AgAu2In (Cmc21)

AgAu2In was built from Au3Sn (Cmcm) by replacing 33.3% of the Au by Ag in an ordered pattern, then replacing Sn by In.

PBEsol: plane-wave DFT (our DFT code), gave the structure
HSE06: hybrid DFT (our DFT code), relaxed for itself
HISS+SOC: hybrid DFT (our DFT code), relaxed for itself
SevenNet-0: machine-learned potential, relaxed for itself

Computing times, on virtual CPUs of a shared AMD EPYC server
Method | k-points | One run
PBEsol (our DFT code) | 11×11×4 | 3.2 min on 1 CPU
r2SCAN (VASP) | 11×11×4 | not given
HSE06 (our DFT code) | 9×9×3 | 73 s on 8 CPUs
HISS+SOC (our DFT code) | 9×9×3 | 4.5 min on 16 CPUs
SevenNet-0 | n/a | under 1 s on 1 CPU
One run is the wall time to compute the 8-atom cell from scratch, at fixed geometry with those k-points, plus any analysis of its bands, orbitals and charges, which differs between methods.

A machine-learned potential finds that this structure, once disturbed, distorts and gains at least 47 meV per atom. PBEsol: This metal's shear constants change too much with the k-mesh or smearing to give. HSE06 tends to make a metal's bands too wide and its moments too large, so a GGA is often nearer to measurement. HISS+SOC tends to make a metal's bands too wide and its moments too large, so a GGA is often nearer to measurement. HISS is a doubly range-separated hybrid on PBE, with exact exchange only at middle range. The density of states is a broadened average over interpolated bands, and can be 20% or more from the value at the Fermi level itself.

data_AgAu2In
_symmetry_space_group_name_H-M 'Cmc21'
_symmetry_Int_Tables_number 36
_cell_length_a 2.961
_cell_length_b 10.633
_cell_length_c 9.248
_cell_angle_alpha 90
_cell_angle_beta 90
_cell_angle_gamma 90
loop_
_atom_site_label
_atom_site_fract_x
_atom_site_fract_y
_atom_site_fract_z
In1 0 0.0151 0.2473
Au1 0 0.7448 0.2511
Ag1 0 0.3641 0.0246
Au2 0 0.3749 0.4771

Property | Method and value
Formation energy (eV/atom) | PBEsol gives −0.075, HSE06 gives −0.093, SevenNet-0 gives −0.100
Volume per atom (Å³) | PBEsol gives 18.20, HSE06 gives 18.80, HISS+SOC gives 18.49, SevenNet-0 gives 19.72
Bulk modulus (GPa) | SevenNet-0 gives 78
Density of states at E_F (states/eV per atom) | PBEsol gives 0.30, HSE06 gives 0.24, HISS+SOC gives 0.22
Highest phonon at Γ (cm⁻¹) | PBEsol gives 162, HSE06 gives 152, SevenNet-0 gives 150

It has no band gap in PBEsol. It has none in HSE06 or HISS+SOC either.

At 0 K, SevenNet-0 finds a vibration that is very soft or unstable.